Relaxed structures: InGa5N6

In InGa5N6, every N atom was replaced by P, As or Sb. Each began in the structure of InGa5N6, and the atoms and the lattice relaxed within its symmetry.

InGa5N6 (P3m1), relaxed in r2SCAN:
{"group": "P3m1", "cell": {"a": 3.238, "c": 15.912}, "sites": [["Ga", "1b", "1/3", "2/3", 0.3384], ["Ga", "1b", "1/3", "2/3", 0.6619], ["Ga", "1c", "2/3", "1/3", 0.1766], ["Ga", "1c", "2/3", "1/3", 0.5001], ["Ga", "1c", "2/3", "1/3", 0.8235], ["In", "1b", "1/3", "2/3", 0.0007], ["N", "1b", "1/3", "2/3", 0.1375], ["N", "1b", "1/3", "2/3", 0.4609], ["N", "1b", "1/3", "2/3", 0.7844], ["N", "1c", "2/3", "1/3", 0.2992], ["N", "1c", "2/3", "1/3", 0.6226], ["N", "1c", "2/3", "1/3", 0.9443]]}

InGa5N6 (P3m1), relaxed in r2SCAN+D4:
{"group": "P3m1", "cell": {"a": 3.227, "c": 15.863}, "sites": [["Ga", "1b", "1/3", "2/3", 0.3384], ["Ga", "1b", "1/3", "2/3", 0.6618], ["Ga", "1c", "2/3", "1/3", 0.1767], ["Ga", "1c", "2/3", "1/3", 0.5001], ["Ga", "1c", "2/3", "1/3", 0.8234], ["In", "1b", "1/3", "2/3", 0.0008], ["N", "1b", "1/3", "2/3", 0.1376], ["N", "1b", "1/3", "2/3", 0.4609], ["N", "1b", "1/3", "2/3", 0.7843], ["N", "1c", "2/3", "1/3", 0.2992], ["N", "1c", "2/3", "1/3", 0.6226], ["N", "1c", "2/3", "1/3", 0.9442]]}

InGa5P6 (P3m1), relaxed in r2SCAN:
{"group": "P3m1", "cell": {"a": 3.893, "c": 19.325}, "sites": [["Ga", "1b", "1/3", "2/3", 0.3371], ["Ga", "1b", "1/3", "2/3", 0.6635], ["Ga", "1c", "2/3", "1/3", 0.1738], ["Ga", "1c", "2/3", "1/3", 0.5003], ["Ga", "1c", "2/3", "1/3", 0.8265], ["In", "1b", "1/3", "2/3", 0.0015], ["P", "1b", "1/3", "2/3", 0.1334], ["P", "1b", "1/3", "2/3", 0.4598], ["P", "1b", "1/3", "2/3", 0.7863], ["P", "1c", "2/3", "1/3", 0.2966], ["P", "1c", "2/3", "1/3", 0.623], ["P", "1c", "2/3", "1/3", 0.9483]]}

InGa5As6 (P3m1), relaxed in r2SCAN:
{"group": "P3m1", "cell": {"a": 4.044, "c": 20.065}, "sites": [["As", "1b", "1/3", "2/3", 0.1328], ["As", "1b", "1/3", "2/3", 0.4597], ["As", "1b", "1/3", "2/3", 0.7867], ["As", "1c", "2/3", "1/3", 0.2962], ["As", "1c", "2/3", "1/3", 0.6232], ["As", "1c", "2/3", "1/3", 0.949], ["Ga", "1b", "1/3", "2/3", 0.3368], ["Ga", "1b", "1/3", "2/3", 0.6638], ["Ga", "1c", "2/3", "1/3", 0.1733], ["Ga", "1c", "2/3", "1/3", 0.5003], ["Ga", "1c", "2/3", "1/3", 0.827], ["In", "1b", "1/3", "2/3", 0.0013]]}

InGa5Sb6 (P3m1), relaxed in PBEsol:
{"group": "P3m1", "cell": {"a": 4.356, "c": 21.574}, "sites": [["Ga", "1b", "1/3", "2/3", 0.3365], ["Ga", "1b", "1/3", "2/3", 0.6634], ["Ga", "1c", "2/3", "1/3", 0.1729], ["Ga", "1c", "2/3", "1/3", 0.4999], ["Ga", "1c", "2/3", "1/3", 0.8272], ["In", "1b", "1/3", "2/3", 0.0021], ["Sb", "1b", "1/3", "2/3", 0.1324], ["Sb", "1b", "1/3", "2/3", 0.4597], ["Sb", "1b", "1/3", "2/3", 0.7868], ["Sb", "1c", "2/3", "1/3", 0.2961], ["Sb", "1c", "2/3", "1/3", 0.6232], ["Sb", "1c", "2/3", "1/3", 0.9499]]}

InGa5Sb6 (P3m1), relaxed in r2SCAN+D4:
{"group": "P3m1", "cell": {"a": 4.349, "c": 21.586}, "sites": [["Ga", "1b", "1/3", "2/3", 0.3365], ["Ga", "1b", "1/3", "2/3", 0.6639], ["Ga", "1c", "2/3", "1/3", 0.1726], ["Ga", "1c", "2/3", "1/3", 0.5002], ["Ga", "1c", "2/3", "1/3", 0.8276], ["In", "1b", "1/3", "2/3", 0.0016], ["Sb", "1b", "1/3", "2/3", 0.1321], ["Sb", "1b", "1/3", "2/3", 0.4595], ["Sb", "1b", "1/3", "2/3", 0.787], ["Sb", "1c", "2/3", "1/3", 0.2958], ["Sb", "1c", "2/3", "1/3", 0.6232], ["Sb", "1c", "2/3", "1/3", 0.95]]}
